Relaxed structures: YPdAl5

In YPdAl5, every Y atom was replaced by La, Tb or Er. Each began in the structure of YPdAl5, and the atoms and the lattice relaxed within its symmetry.

YPdAl5 (P4/mmm), relaxed in PBEsol (our DFT code):
{"group": "P4/mmm", "cell": {"a": 4.285, "c": 6.854}, "sites": [["Al", "1c", 0.5, 0.5, 0], ["Al", "4i", 0, 0.5, 0.2988], ["Pd", "1b", 0, 0, 0.5], ["Y", "1a", 0, 0, 0]]}

YPdAl5 (P4/mmm), relaxed in LDA+U (VASP):
{"group": "P4/mmm", "cell": {"a": 4.254, "c": 6.805}, "sites": [["Al", "1c", 0.5, 0.5, 0], ["Al", "4i", 0, 0.5, 0.2984], ["Pd", "1b", 0, 0, 0.5], ["Y", "1a", 0, 0, 0]]}

YPdAl5 (P4/mmm), relaxed in vdW-DF3-opt1 (Quantum ESPRESSO):
{"group": "P4/mmm", "cell": {"a": 4.295, "c": 6.864}, "sites": [["Al", "1c", 0.5, 0.5, 0], ["Al", "4i", 0, 0.5, 0.2986], ["Pd", "1b", 0, 0, 0.5], ["Y", "1a", 0, 0, 0]]}

YPdAl5 (P4/mmm), relaxed in BLYP (SIESTA):
{"group": "P4/mmm", "cell": {"a": 4.424, "c": 7.014}, "sites": [["Al", "1c", 0.5, 0.5, 0], ["Al", "4i", 0, 0.5, 0.2979], ["Pd", "1b", 0, 0, 0.5], ["Y", "1a", 0, 0, 0]]}

LaPdAl5 (P4/mmm), relaxed in LDA+U (VASP):
{"group": "P4/mmm", "cell": {"a": 4.343, "c": 7.005}, "sites": [["Al", "1c", 0.5, 0.5, 0], ["Al", "4i", 0, 0.5, 0.3057], ["La", "1a", 0, 0, 0], ["Pd", "1b", 0, 0, 0.5]]}

LaPdAl5 (P4/mmm), relaxed in vdW-DF3-opt1 (Quantum ESPRESSO):
{"group": "P4/mmm", "cell": {"a": 4.39, "c": 7.075}, "sites": [["Al", "1c", 0.5, 0.5, 0], ["Al", "4i", 0, 0.5, 0.3064], ["La", "1a", 0, 0, 0], ["Pd", "1b", 0, 0, 0.5]]}

LaPdAl5 (P4/mmm), relaxed in r2SCAN (our DFT code):
{"group": "P4/mmm", "cell": {"a": 4.396, "c": 7.082}, "sites": [["Al", "1c", 0.5, 0.5, 0], ["Al", "4i", 0, 0.5, 0.3067], ["La", "1a", 0, 0, 0], ["Pd", "1b", 0, 0, 0.5]]}

LaPdAl5 (P4/mmm), relaxed in HSE06 (our DFT code):
{"group": "P4/mmm", "cell": {"a": 4.395, "c": 7.061}, "sites": [["Al", "1c", 0.5, 0.5, 0], ["Al", "4i", 0, 0.5, 0.3066], ["La", "1a", 0, 0, 0], ["Pd", "1b", 0, 0, 0.5]]}

LaPdAl5 (P4/mmm), relaxed in BLYP (SIESTA):
{"group": "P4/mmm", "cell": {"a": 4.536, "c": 7.271}, "sites": [["Al", "1c", 0.5, 0.5, 0], ["Al", "4i", 0, 0.5, 0.3068], ["La", "1a", 0, 0, 0], ["Pd", "1b", 0, 0, 0.5]]}

TbPdAl5 (P4/mmm), spin-polarized, relaxed in LDA+U (VASP):
{"group": "P4/mmm", "cell": {"a": 4.256, "c": 6.798}, "sites": [["Al", "1c", 0.5, 0.5, 0], ["Al", "4i", 0, 0.5, 0.2979], ["Pd", "1b", 0, 0, 0.5], ["Tb", "1a", 0, 0, 0]]}

TbPdAl5 (P4/mmm), spin-polarized, relaxed in r2SCAN (our DFT code):
{"group": "P4/mmm", "cell": {"a": 4.301, "c": 6.848}, "sites": [["Al", "1c", 0.5, 0.5, 0], ["Al", "4i", 0, 0.5, 0.2976], ["Pd", "1b", 0, 0, 0.5], ["Tb", "1a", 0, 0, 0]]}

TbPdAl5 (P4/mmm), spin-polarized, relaxed in HSE06 (our DFT code):
{"group": "P4/mmm", "cell": {"a": 4.307, "c": 6.861}, "sites": [["Al", "1c", 0.5, 0.5, 0], ["Al", "4i", 0, 0.5, 0.2991], ["Pd", "1b", 0, 0, 0.5], ["Tb", "1a", 0, 0, 0]]}
